Computed properties of Pb2MgSnTe4 (P4mm)

This crystal was built from Pb2CdSnTe4 (P4mm; itself made from PbTe by substitution) by replacing Cd by Mg.

How was it computed?
We optimised the atoms and lattice with plane-wave r2SCAN in our DFT code, keeping the symmetry. We then ran BLYP+SOC (VASP) on the result. For comparison we relaxed it with PBEsol (our DFT code) and the machine-learned potential PET-OMat-S.

Computing times, on virtual CPUs of a shared AMD EPYC server
Method | k-points | One run
r2SCAN (our DFT code) | 9×9×3 | 2.1 min on 1 CPU
PBEsol (our DFT code) | 9×9×3 | 68 s on 1 CPU
BLYP+SOC (VASP) | 9×9×3 | not given
TPSS (VASP) | 9×9×3 | not given
HSE06 (our DFT code) | 9×9×3 | 76 s on 8 CPUs
PET-OMat-S | n/a | under 1 s on 1 CPU
One run is the wall time to compute the 8-atom cell from scratch, at fixed geometry with those k-points, plus any analysis of its bands, orbitals and charges, which differs between methods.

Where are the atoms?
The crystal is tetragonal (P4mm). Its primitive cell in extended XYZ format, in Å:
8
Lattice="0 -3.1989 3.1989 0 3.1989 3.1989 -12.6655 0 0" pbc="T T T"
Mg -3.156 0 0
Sn -0.107 0 3.199
Te -0.169 0 0
Te -9.522 0 3.199
Te -6.097 0 0
Te -3.115 0 3.199
Pb -9.531 0 0
Pb -6.299 0 3.199

Mg has 6 Te at 2.94 to 3.20 Å; Sn has 6 Te at 3.01 to 3.25 Å.

What is known of its stability?
At 0 K, r2SCAN finds it unstable, with imaginary vibration at the zone centre (down to 65i cm⁻¹), though PBEsol finds no imaginary vibration at the zone centre.

What does the calculation predict?
Property | Method and value
Band gap (eV) | r2SCAN gives 0.41, PBEsol gives 0.06, BLYP+SOC gives 0.00
Formation energy (eV/atom) | r2SCAN gives −0.538, PBEsol gives −0.441, PET-OMat-S gives −0.459
Volume per atom (Å³) | r2SCAN gives 32.40, PBEsol gives 31.19, PET-OMat-S gives 32.93
Bulk modulus (GPa) | PBEsol gives 46
Harmonic-mean hole mass (m_e) | r2SCAN gives 0.07
Shear modulus (GPa) | PBEsol gives 27
Debye temperature from elasticity (K) | PBEsol gives 203

In r2SCAN the gap is indirect; the valence edge is mainly Te p and Sn s; the conduction edge is mainly Mg s and Pb p.